La2Cu2V3O10 (I4/mmm)

The starting structure is that of La2Ag2Ti3O10 (I4/mmm), with Ti replaced by V, and Ag replaced by Cu.

Method
VASP relaxed the atoms and the lattice in PBE+U, with PBE PAW potentials (O, V_pv, Cu, La), a 520 eV cutoff, Gaussian smearing of 0.05 eV, U = 3.25 eV on V d and 6×6×6 k-points along the computed cell's own vectors. r2SCAN was run once at that geometry, with no U, from the same starting spins. The spins are collinear and spin–orbit coupling is left out, so no moment has an orbital part. An atom's moment is the part within a sphere round it, so the atoms' moments needn't add up to the cell's. In a test, such moments on V to Ni lay typically 0.2 to 0.4 μB from measured ordered moments. In a test, a search of spin orders like the one below ended with antiparallel spins for three in four known antiferromagnets, and with parallel ones for seven in eight ferromagnets.

Computing times, on virtual CPUs of a shared server
Method | k-points | Work | Runs | Total CPU time
PBE+U (VASP) | 6×6×6 | 1 cell of 17 atoms, relaxed | 5 | 2.2 h
r2SCAN (VASP) | 6×6×6 | 1 cell of 17 atoms, fixed geometry | 1 | 58 min
A total includes any relaxation, mostly from another method's geometry, and further runs for band edges, spin states, other properties or references, whose cells and meshes can differ.

A machine-learned potential finds that the relaxed structure, once disturbed, distorts and gains about 73 meV per atom or more. The PBE+U formation energy is against the pure elements, each relaxed by the same method but with no U on V. It includes the fitted corrections of Wang et al. (2021) that the Materials Project uses: −0.687 eV for each O and −1.700 eV for each V. In a test on known compounds, such values lay typically 0.05 eV per atom from measured enthalpies, and over 0.18 in one case of ten. It doesn't show whether the crystal is stable against other compounds.

Results
Net spin moment of the 17-atom cell: PBE+U gives 3.00 μB, r2SCAN gives 3.00 μB
Formation energy: PBE+U gives −2.493 eV/atom
Volume: PBE+U gives 11.80 Å³ per atom

In PBE+U the state given has parallel spins, and a gap at the computed k-points. Its spins started with sizes of 3 μB on V and 1 μB on Cu. The crystal was first relaxed from a start with parallel spins, and two other patterns of signs were then tried at that geometry. The first state is the one given. The nearest other had antiparallel spins that don't cancel, with a net moment of 1.00 μB for this cell, and lay within 1 meV per atom of V of it, above or below. So small a difference leaves the true order open. The relaxation kept the symmetry of the atoms and their starting spins. Any distortions of under 0.02 Å were then averaged out.

Structure
The crystal is tetragonal, I4/mmm (No. 139), with a = 3.945 Å, c = 25.766 Å. These and the sites are of the conventional cell, and the computed one has 17 atoms.

Element | Site | Position | Spin moment in PBE+U (μB) | Spin moment in r2SCAN (μB)
O | 4e | 0, 0, 0.2244 | −0.11 | −0.12
O | 8g | 0, 1/2, 0.1422 | 0.01 | 0.02
O | 4e | 0, 0, 0.0723 | −0.04 | −0.04
O | 4c | 0, 1/2, 0 | 0.02 | 0.03
V | 4e | 0, 0, 0.1583 | 1.09 | 1.05
V | 2a | 0, 0, 0 | 0.98 | 1.01
Cu | 4e | 0, 0, 0.2972 | −0.04 | −0.06
La | 4e | 0, 0, 0.4219 | 0.01 | 0.02